Relaxed structures: ZnO

One point defect at a time was put into ZnO: Zn vacancy; Zn interstitial; H interstitial. The perfect cell has 36 atoms. Its lattice was held, and the atoms relaxed.

A neutral Zn interstitial in ZnO (P63mc), 36-atom cell, relaxed in PBEsol (VASP):
37
Lattice="0 5.6077 5.2255 -4.8564 2.8038 -5.2255 -4.8564 -2.8038 5.2255" pbc="T T T"
O -6.489 1.93 -3.228
O -3.238 1.894 -3.203
O -4.855 4.725 -3.207
O -8.094 1.065 -0.657
O -6.546 3.749 -0.653
O -3.238 3.773 -0.635
O -4.867 6.594 -0.633
O -4.866 0.99 -0.522
O -1.609 0.99 -0.522
Zn -4.969 4.654 -0.137
Zn -3.238 1.936 0.034
Zn -6.487 1.925 0.063
Zn -3.238 5.661 1.185
O -4.842 -0.874 1.997
O -6.476 1.921 2.019
O -3.238 1.904 1.998
O -8.094 4.722 2.022
O -4.833 4.739 2.028
O -1.643 4.739 2.028
Zn -8.094 0.988 2.618
Zn -4.849 0.983 2.595
Zn -1.626 0.983 2.595
Zn -6.476 3.788 2.619
Zn -3.238 3.656 2.785
Zn -4.972 6.663 2.783
O -4.786 0.945 4.572
O -6.464 3.791 4.593
O -3.238 3.779 4.706
Zn -6.363 1.85 5.089
Zn -8.094 4.854 5.081
Zn -4.844 -0.879 5.289
Zn -3.238 1.908 5.29
Zn -4.875 4.714 5.261
Zn -1.601 4.714 5.261
Zn -4.856 0.984 7.845
Zn -3.238 3.799 7.818
Zn -6.359 3.859 8.009
